Relaxed structures: YB6

In YB6, one B atom in 24 was replaced by F, Se or Br. All runs used one cell of 28 atoms, in which the atoms and the lattice relaxed.

YB6 (Pm-3m), relaxed in HISS:
{"group": "Pm-3m", "cell": {"a": 4.067}, "sites": [["B", "6f", 0.1997, 0.5, 0.5], ["Y", "1a", 0, 0, 0]]}

F substituting for B in YB6 (Pm-3m), 1 in 24, relaxed in PBEsol:
28
Lattice="-4.1184 -3.9064 -4.2167 3.8188 4.0088 -4.0093 4.4193 -4.3199 4.3191" pbc="T T T"
B 1.837 -0.864 -6.086
B 1.668 0.777 -6.078
B 1.815 -2.075 -4.857
B -2.082 -1.941 -4.938
Y 3.416 0.09 -4.161
Y -0.169 -0.211 -3.859
Y 0.287 -4.173 -3.782
B -1.831 -2.134 -3.325
B 1.876 -2.083 -3.222
F 4.372 -1.375 -2.698
B 3.194 -1.902 -2.168
B -0.658 -6.032 -1.953
B 2.269 -3.325 -1.999
B -0.802 -2.097 -1.973
B 1.876 -0.848 -1.987
B 1.815 0.787 -1.995
B 4.811 1.709 -1.982
B 3.161 1.892 -2.048
B 2.331 -4.981 -1.864
B 0.993 -6.099 -1.771
B 0.865 -2.238 -1.832
B 2.269 -2.072 -0.745
B 6.087 -2.312 -0.528
Y 0.286 -0.288 0.101
B 2.331 -2.207 0.91
B 6.256 -2.304 1.113
B 2.336 -3.452 2.19
B 2.588 -5.064 2.383

F substituting for B in YB6 (Pm-3m), 1 in 24, relaxed in r2SCAN:
28
Lattice="-4.1487 -3.9456 -4.2239 3.8783 4.027 -4.0265 4.4179 -4.3048 4.3054" pbc="T T T"
B 1.888 -0.873 -6.112
B 1.732 0.774 -6.103
B -2.085 -1.974 -4.951
B 1.865 -2.087 -4.881
Y 3.516 0.098 -4.191
Y -0.174 -0.216 -3.878
Y 0.255 -4.167 -3.839
B -1.843 -2.146 -3.333
B 1.891 -2.092 -3.241
F 4.369 -1.404 -2.686
B 3.184 -1.921 -2.171
B -0.672 -6.076 -1.977
B 2.257 -3.339 -2.009
B -0.803 -2.105 -1.989
B 1.89 -0.852 -2.001
B 1.865 0.789 -2.006
B 4.871 1.748 -1.985
B 3.207 1.91 -2.044
B 2.321 -4.999 -1.896
B 0.864 -2.231 -1.862
B 0.992 -6.134 -1.814
B 2.257 -2.084 -0.754
B 6.151 -2.295 -0.561
Y 0.254 -0.253 0.074
B 2.321 -2.197 0.906
B 6.306 -2.286 1.085
B 2.334 -3.447 2.186
B 2.576 -5.065 2.358

F substituting for B in YB6 (Pm-3m), 1 in 24, relaxed in HSE06:
28
Lattice="-4.1426 -3.9436 -4.2254 3.8672 4.0132 -4.0116 4.4139 -4.2927 4.2951" pbc="T T T"
B 1.883 -0.883 -6.105
B 1.725 0.764 -6.09
B 1.861 -2.094 -4.876
B -2.08 -1.978 -4.949
Y 3.487 0.089 -4.183
Y -0.173 -0.234 -3.863
Y 0.223 -4.135 -3.826
B -1.843 -2.138 -3.326
B 1.887 -2.095 -3.234
F 4.36 -1.4 -2.685
B 3.185 -1.919 -2.171
B -0.668 -6.068 -1.982
B 2.256 -3.334 -2.006
B -0.798 -2.108 -1.986
B 1.887 -0.857 -1.997
B 1.862 0.785 -1.998
B 4.866 1.739 -1.977
B 3.201 1.903 -2.037
B 2.323 -4.995 -1.9
B 0.867 -2.236 -1.855
B 0.997 -6.125 -1.817
B 2.255 -2.083 -0.756
B 6.139 -2.294 -0.56
Y 0.233 -0.267 0.052
B 2.324 -2.19 0.905
B 6.298 -2.278 1.086
B 2.337 -3.438 2.179
B 2.57 -5.061 2.337

Se substituting for B in YB6 (Pm-3m), 1 in 24, relaxed in PBEsol:
28
Lattice="-4.1495 -3.8421 -3.9168 4.0744 4.4141 -4.4109 4.2236 -4.4911 4.4889" pbc="T T T"
B -0.818 -1.57 -6.123
B 0.853 -1.604 -6.089
B 2.099 -1.639 -4.874
Y -0.083 -0.306 -3.787
Y 4.204 0.033 -3.791
Y 0.086 -4.115 -3.614
B 2.172 2.353 -3.484
B 2.033 -1.914 -3.227
B 2.059 1.034 -2.271
B -2.023 -3.148 -2.087
B 0.743 -1.886 -1.955
B 3.159 -1.87 -1.95
B -0.917 -1.84 -2.03
B 6.178 -0.663 -1.967
B 2.013 -0.605 -1.979
B 1.947 -3.138 -1.899
B -1.925 -4.792 -1.741
B 2.117 -4.789 -1.642
Se 4.544 -2.843 -1.049
B 1.938 -1.882 -0.694
B 6.295 -1.836 -0.639
B 2.127 -6.092 -0.427
B 2.095 -2.173 0.949
B 2.092 -6.329 1.21
B 2.166 -3.443 2.202
B 3.414 -2.211 2.185
B 5.068 -2.226 2.203
Y 4.175 -4.148 4.122

Br substituting for B in YB6 (Pm-3m), 1 in 24, relaxed in PBEsol:
28
Lattice="-4.3434 -4.2433 -4.1589 4.3434 4.2433 -4.1589 4.2045 -4.0914 4.1589" pbc="T T T"
B -0.84 -2.011 -6.236
B 0.894 -1.962 -6.236
B -2.106 -2.08 -4.984
B 2.121 -2.024 -4.999
B 2.386 2.184 -4.971
Y -0.054 -3.771 -4.016
B -1.957 -2.059 -3.342
B 1.976 -2.008 -3.346
B 2.237 2.163 -3.329
B -1.951 -5.057 -2.077
B 1.954 -4.926 -2.077
B -1.69 -3.404 -2.077
B 1.846 -3.252 -2.077
Br 4.61 -3.198 -2.077
B 3.081 -2.086 -2.077
B -0.839 -1.956 -2.077
B 0.793 -1.858 -2.077
B 2.165 -0.718 -2.077
B 6.339 -0.718 -2.077
B 2.288 0.93 -2.077
B 6.418 0.946 -2.077
B 1.976 -2.008 -0.807
Y -0.054 -3.771 -0.137
Y 3.916 -4.3 0.361
B 2.121 -2.024 0.845
B 3.447 -2.152 2.082
B 5.16 -2.045 2.082
Y 3.916 -4.3 3.803

Br substituting for B in YB6 (Pm-3m), 1 in 24, relaxed in r2SCAN:
28
Lattice="-4.4185 -4.2539 -4.1658 4.4185 4.2539 -4.1658 4.2808 -4.1052 4.1658" pbc="T T T"
B -0.868 -2.025 -6.246
B 0.914 -1.976 -6.246
B -2.137 -2.092 -4.989
B 2.146 -2.023 -5.01
B 2.47 2.188 -4.985
Y -0.085 -3.799 -3.99
B 1.993 -2.022 -3.352
B -1.948 -2.066 -3.341
B 2.281 2.161 -3.337
B -1.994 -5.054 -2.08
B 1.983 -4.952 -2.08
B -1.675 -3.407 -2.08
B 1.84 -3.273 -2.08
Br 4.663 -3.12 -2.08
B 3.069 -2.129 -2.08
B -0.818 -1.959 -2.08
B 0.817 -1.855 -2.08
B 2.194 -0.735 -2.08
B 2.315 0.923 -2.08
B 1.993 -2.022 -0.808
Y -0.085 -3.799 -0.171
Y 4.008 -4.321 0.349
B 2.146 -2.023 0.849
B 2.104 -4.97 2.086
B 2.137 -3.3 2.086
B 3.499 -2.136 2.086
B 5.256 -2.055 2.086
Y 4.008 -4.321 3.822

Br substituting for B in YB6 (Pm-3m), 1 in 24, relaxed in HSE06:
28
Lattice="-4.4214 -4.2498 -4.1565 4.4214 4.2498 -4.1565 4.2784 -4.096 4.1565" pbc="T T T"
B -0.87 -2.017 -6.232
B 0.921 -1.962 -6.232
B -2.137 -2.094 -4.979
B 2.15 -2.021 -5
B 2.474 2.175 -4.98
Y -0.095 -3.774 -3.964
B -1.947 -2.074 -3.328
B 1.992 -2.019 -3.341
B 2.285 2.156 -3.329
B -2.001 -5.049 -2.076
B 1.983 -4.946 -2.076
B -1.666 -3.4 -2.076
B 1.834 -3.264 -2.076
Br 4.66 -3.113 -2.076
B 3.07 -2.133 -2.076
B -0.811 -1.949 -2.076
B 0.818 -1.84 -2.076
B 2.197 -0.738 -2.076
B 2.324 0.923 -2.076
B 1.992 -2.019 -0.81
Y -0.095 -3.774 -0.187
Y 3.978 -4.319 0.344
B 2.15 -2.021 0.849
B 2.107 -4.965 2.081
B 2.134 -3.292 2.081
B 3.496 -2.133 2.081
B 5.263 -2.052 2.081
Y 3.978 -4.319 3.818

Br substituting for B in YB6 (Pm-3m), 1 in 24, relaxed in HISS:
28
Lattice="-4.4209 -4.2325 -4.1421 4.4209 4.2325 -4.1421 4.2822 -4.0836 4.1421" pbc="T T T"
B -0.873 -2.011 -6.211
B 0.928 -1.956 -6.211
B -2.132 -2.087 -4.962
B 2.152 -2.014 -4.984
B 2.48 2.164 -4.967
Y -0.105 -3.766 -3.94
B -1.94 -2.068 -3.312
B 1.992 -2.013 -3.327
B 2.288 2.145 -3.317
B -2.003 -5.026 -2.068
B 1.987 -4.933 -2.068
B -1.664 -3.381 -2.068
B 1.831 -3.253 -2.068
Br 4.651 -3.085 -2.068
B 3.06 -2.133 -2.068
B -0.799 -1.941 -2.068
B 0.823 -1.836 -2.068
B 2.194 -0.741 -2.068
B 2.322 0.918 -2.068
B 1.992 -2.013 -0.81
Y -0.105 -3.766 -0.196
Y 3.986 -4.307 0.34
B 2.152 -2.014 0.847
B 2.127 -4.95 2.074
B 2.143 -3.278 2.074
B 3.496 -2.12 2.074
B 5.271 -2.046 2.074
Y 3.986 -4.307 3.808
